Relaxed structures: Ag2CuSn

Films of Ag2CuSn with (100) faces were cut to different thicknesses. Each has the bulk's composition, and bare surfaces. Indices refer to the conventional cell of the ordered crystal (Pmn21). The in-plane lattice was held at the bulk's, and all atoms relaxed.

The (100) surface of Ag2CuSn (Pmn21), 4.6 Å film, relaxed in PBEsol:
8
Lattice="4.9811 0 0 0 5.8578 0 0 0 15.3009" pbc="T T F"
Sn 1.564 2.891 6.425
Ag 4.112 4.418 6.446
Ag 1.614 0.037 6.481
Cu 4.076 1.441 6.694
Cu 0.905 4.37 8.607
Ag 3.367 2.966 8.82
Ag 0.869 1.49 8.855
Sn 3.417 5.82 8.876

The (100) surface of Ag2CuSn (Pmn21), 4.6 Å film, relaxed in r2SCAN:
8
Lattice="5.0101 0 0 0 5.9489 0 0 0 15.3009" pbc="T T F"
Sn 1.515 2.928 6.416
Ag 4.097 4.493 6.426
Ag 1.595 0.042 6.469
Cu 4.06 1.461 6.707
Cu 0.95 4.435 8.594
Ag 3.415 3.017 8.832
Ag 0.913 1.518 8.875
Sn 3.495 5.902 8.885

The (100) surface of Ag2CuSn (Pmn21), 6.9 Å film, relaxed in PBEsol:
12
Lattice="4.9811 0 0 0 5.8578 0 0 0 17.6017" pbc="T T F"
Sn 1.661 2.882 6.311
Ag 1.601 0 6.536
Ag 4.185 4.346 6.466
Cu 4.126 1.507 6.636
Ag 0.8 1.595 8.801
Ag 3.28 2.968 8.801
Cu 0.865 4.333 8.801
Sn 3.413 5.853 8.801
Cu 4.126 1.507 10.966
Ag 1.601 0 11.066
Ag 4.185 4.346 11.136
Sn 1.661 2.882 11.291

The (100) surface of Ag2CuSn (Pmn21), 6.9 Å film, relaxed in r2SCAN:
12
Lattice="5.0101 0 0 0 5.9489 0 0 0 17.6017" pbc="T T F"
Sn 1.666 2.906 6.273
Ag 4.21 4.386 6.434
Cu 4.143 1.568 6.631
Ag 1.605 5.938 6.551
Ag 0.803 1.652 8.801
Ag 3.28 3.031 8.801
Cu 0.869 4.393 8.801
Sn 3.488 5.945 8.801
Cu 4.143 1.568 10.97
Ag 1.605 5.938 11.05
Ag 4.21 4.386 11.167
Sn 1.666 2.906 11.329

The (100) surface of Ag2CuSn (Pmn21), 9.2 Å film, relaxed in PBEsol:
16
Lattice="4.9811 0 0 0 5.8578 0 0 0 19.9026" pbc="T T F"
Sn 1.603 2.886 6.389
Ag 4.125 4.337 6.446
Ag 1.521 0.004 6.509
Cu 4.108 1.511 6.641
Sn 3.362 0.002 8.707
Ag 3.299 2.95 8.848
Cu 0.855 4.332 8.791
Ag 0.766 1.553 8.852
Ag 1.682 0.021 11.054
Cu 4.126 1.403 11.112
Ag 4.215 4.481 11.051
Sn 1.619 2.931 11.196
Cu 0.873 4.439 13.261
Ag 3.46 2.933 13.394
Ag 0.856 1.408 13.457
Sn 3.378 5.815 13.514

The (100) surface of Ag2CuSn (Pmn21), 9.2 Å film, relaxed in r2SCAN:
16
Lattice="5.0101 0 0 0 5.9489 0 0 0 19.9026" pbc="T T F"
Sn 1.598 2.915 6.361
Ag 4.128 4.366 6.414
Ag 1.489 5.947 6.505
Cu 4.117 1.581 6.639
Sn 3.417 0 8.666
Cu 0.865 4.386 8.775
Ag 0.764 1.603 8.855
Ag 3.297 2.997 8.875
Ag 1.713 0.023 11.027
Ag 4.246 4.577 11.047
Cu 4.145 1.412 11.128
Sn 1.593 2.975 11.236
Cu 0.893 4.556 13.263
Ag 3.521 2.973 13.398
Ag 0.882 1.392 13.488
Sn 3.412 5.89 13.542
